Relaxed structures: GaAlAs2

One point defect at a time was put into strained GaAlAs2: Al vacancy (site 1 of 2); As vacancy (next to 1 Al and 3 Ga). The perfect cell has 32 atoms. Its lattice was held, and the atoms relaxed.

GaAlAs2 (P3m1), under +2.4% of biaxial strain in the (0001) plane, relaxed in PBE (GPAW):
{"group": "P3m1", "cell": {"a": 4.146, "c": 13.23}, "sites": [["Al", "1b", "1/3", "2/3", 0.2498], ["Al", "1c", "2/3", "1/3", 0.4983], ["As", "1b", "1/3", "2/3", 0.4385], ["As", "1b", "1/3", "2/3", 0.9387], ["As", "1c", "2/3", "1/3", 0.1903], ["As", "1c", "2/3", "1/3", 0.687], ["Ga", "1b", "1/3", "2/3", 0.749], ["Ga", "1c", "2/3", "1/3", 0.0004]]}

A neutral Al vacancy (site 1 of 2) in GaAlAs2 (P3m1), under +2.4% of biaxial strain in the (0001) plane, 32-atom cell, spin-polarized, relaxed in PBE (GPAW):
{"group": "P3m1", "cell": {"a": 8.292, "c": 13.23}, "sites": [["Al", "1b", "1/3", "2/3", 0.498], ["Al", "3d", 0.0018, 0.5009, 0.2519], ["Al", "3d", 0.3275, 0.1637, 0.4952], ["As", "1a", 0, 0, 0.4289], ["As", "1a", 0, 0, 0.9417], ["As", "1b", "1/3", "2/3", 0.19], ["As", "1b", "1/3", "2/3", 0.6867], ["As", "3d", 0.0001, 0.5, 0.9381], ["As", "3d", 0.3313, 0.1657, 0.686], ["As", "3d", 0.3403, 0.1702, 0.1916], ["As", "3d", 0.5, 0, 0.4399], ["Ga", "1a", 0, 0, 0.7512], ["Ga", "1b", "1/3", "2/3", 0.9998], ["Ga", "3d", 0, 0.5, 0.7476], ["Ga", "3d", 0.3363, 0.1681, 0.0039]]}

A neutral As vacancy (next to 1 Al and 3 Ga) in GaAlAs2 (P3m1), under +2.4% of biaxial strain in the (0001) plane, 32-atom cell, spin-polarized, relaxed in PBE (GPAW):
31
Lattice="-4.1459 7.181 0 -4.1459 -7.181 0 0 0 13.2299" pbc="T T T"
Ga -4.2 -4.818 0.015
Ga -6.299 -1.204 0.006
Ga -2.058 -1.174 0
As -6.215 -1.198 2.547
As -2.067 -1.185 2.522
As -4.13 2.412 2.523
As -4.154 -4.769 2.553
Al -6.212 1.21 3.298
Al -2.069 1.193 3.348
Al -4.151 4.804 3.343
Al -4.115 -2.366 3.368
As -6.195 1.214 5.793
As -4.017 -2.321 5.912
As -2.034 1.201 5.872
As -4.103 4.807 5.862
Al -4.104 -4.741 6.592
Al -6.152 -1.176 6.594
Al -4.134 2.393 6.628
Al -1.93 -1.138 6.889
As -4.141 -4.84 9.079
As -6.284 -1.142 9.078
As -4.133 2.425 9.105
Ga -2.103 0.987 9.722
Ga -4.413 4.931 9.656
Ga -6.172 1.236 9.95
Ga -4.534 -2.596 10.036
As -2.103 1.178 12.323
As -4.203 4.807 12.287
As -4.192 -2.399 12.472
As -6.236 1.205 12.459
Ga -4.145 2.425 13.203
